Relaxed structures: GeSiC

In GeSiC, every Ge atom was replaced by Sn or Pb. Each began in the structure of GeSiC, and the atoms and the lattice relaxed within its symmetry.

GeSiC (P-3m1), relaxed in PBEsol (our DFT code):
{"group": "P-3m1", "cell": {"a": 3.38, "c": 8.815}, "sites": [["C", "2c", 0, 0, 0.088], ["Ge", "2d", "1/3", "2/3", 0.832], ["Si", "2d", "1/3", "2/3", 0.5611]]}

GeSiC (P-3m1), relaxed in MS1 (VASP):
{"group": "P-3m1", "cell": {"a": 3.427, "c": 8.724}, "sites": [["C", "2c", 0, 0, 0.0898], ["Ge", "2d", "1/3", "2/3", 0.8303], ["Si", "2d", "1/3", "2/3", 0.5565]]}

GeSiC (P-3m1), relaxed in HSE06 (our DFT code):
{"group": "P-3m1", "cell": {"a": 3.409, "c": 8.743}, "sites": [["C", "2c", 0, 0, 0.0893], ["Ge", "2d", "1/3", "2/3", 0.8314], ["Si", "2d", "1/3", "2/3", 0.5578]]}

GeSiC (P-3m1), relaxed in HSE12s (our DFT code):
{"group": "P-3m1", "cell": {"a": 3.399, "c": 8.735}, "sites": [["C", "2c", 0, 0, 0.0893], ["Ge", "2d", "1/3", "2/3", 0.8316], ["Si", "2d", "1/3", "2/3", 0.5581]]}

SnSiC (P-3m1), relaxed in PBEsol (our DFT code):
{"group": "P-3m1", "cell": {"a": 3.632, "c": 9.276}, "sites": [["C", "2c", 0, 0, 0.0828], ["Si", "2d", "1/3", "2/3", 0.5478], ["Sn", "2d", "1/3", "2/3", 0.8278]]}

SnSiC (P-3m1), relaxed in MS1 (VASP):
{"group": "P-3m1", "cell": {"a": 3.667, "c": 9.271}, "sites": [["C", "2c", 0, 0, 0.0841], ["Si", "2d", "1/3", "2/3", 0.5461], ["Sn", "2d", "1/3", "2/3", 0.8282]]}

SnSiC (P-3m1), relaxed in HSE06 (our DFT code):
{"group": "P-3m1", "cell": {"a": 3.636, "c": 9.247}, "sites": [["C", "2c", 0, 0, 0.0846], ["Si", "2d", "1/3", "2/3", 0.5476], ["Sn", "2d", "1/3", "2/3", 0.8289]]}

SnSiC (P-3m1), relaxed in HSE12s (our DFT code):
{"group": "P-3m1", "cell": {"a": 3.629, "c": 9.233}, "sites": [["C", "2c", 0, 0, 0.0846], ["Si", "2d", "1/3", "2/3", 0.5476], ["Sn", "2d", "1/3", "2/3", 0.829]]}

PbSiC (P-3m1), unstable to distortion according to a learned potential, relaxed in r2SCAN (VASP):
{"group": "P-3m1", "cell": {"a": 3.791, "c": 10.376}, "sites": [["C", "2c", 0, 0, 0.0634], ["Pb", "2d", "1/3", "2/3", 0.8152], ["Si", "2d", "1/3", "2/3", 0.5347]]}

PbSiC (P-3m1), unstable to distortion according to a learned potential, relaxed in MS1 (VASP):
{"group": "P-3m1", "cell": {"a": 3.807, "c": 10.319}, "sites": [["C", "2c", 0, 0, 0.0638], ["Pb", "2d", "1/3", "2/3", 0.8153], ["Si", "2d", "1/3", "2/3", 0.5339]]}

PbSiC (P-3m1), unstable to distortion according to a learned potential, relaxed in HSE06 (our DFT code):
{"group": "P-3m1", "cell": {"a": 3.791, "c": 10.342}, "sites": [["C", "2c", 0, 0, 0.0633], ["Pb", "2d", "1/3", "2/3", 0.8152], ["Si", "2d", "1/3", "2/3", 0.5352]]}

PbSiC (P-3m1), unstable to distortion according to a learned potential, relaxed in HSE12s (our DFT code):
{"group": "P-3m1", "cell": {"a": 3.786, "c": 10.32}, "sites": [["C", "2c", 0, 0, 0.0632], ["Pb", "2d", "1/3", "2/3", 0.8153], ["Si", "2d", "1/3", "2/3", 0.535]]}

SnSiC (P-3m1), held on the lattice of GeSiC, relaxed in PBEsol (our DFT code):
{"group": "P-3m1", "cell": {"a": 3.38, "c": 8.816}, "sites": [["C", "2c", 0, 0, 0.0846], ["Si", "2d", "1/3", "2/3", 0.5521], ["Sn", "2d", "1/3", "2/3", 0.824]]}

SnSiC (P-3m1), held on the lattice of GeSiC, relaxed in r2SCAN (VASP):
{"group": "P-3m1", "cell": {"a": 3.421, "c": 8.75}, "sites": [["C", "2c", 0, 0, 0.0867], ["Si", "2d", "1/3", "2/3", 0.5497], ["Sn", "2d", "1/3", "2/3", 0.8246]]}

SnSiC (P-3m1), held on the lattice of GeSiC, relaxed in MS1 (VASP):
{"group": "P-3m1", "cell": {"a": 3.427, "c": 8.725}, "sites": [["C", "2c", 0, 0, 0.0867], ["Si", "2d", "1/3", "2/3", 0.5491], ["Sn", "2d", "1/3", "2/3", 0.8249]]}

SnSiC (P-3m1), held on the lattice of GeSiC, relaxed in HSE06 (our DFT code):
{"group": "P-3m1", "cell": {"a": 3.408, "c": 8.744}, "sites": [["C", "2c", 0, 0, 0.0869], ["Si", "2d", "1/3", "2/3", 0.5506], ["Sn", "2d", "1/3", "2/3", 0.826]]}

SnSiC (P-3m1), held on the lattice of GeSiC, relaxed in HSE12s (our DFT code):
{"group": "P-3m1", "cell": {"a": 3.398, "c": 8.736}, "sites": [["C", "2c", 0, 0, 0.0867], ["Si", "2d", "1/3", "2/3", 0.5508], ["Sn", "2d", "1/3", "2/3", 0.826]]}
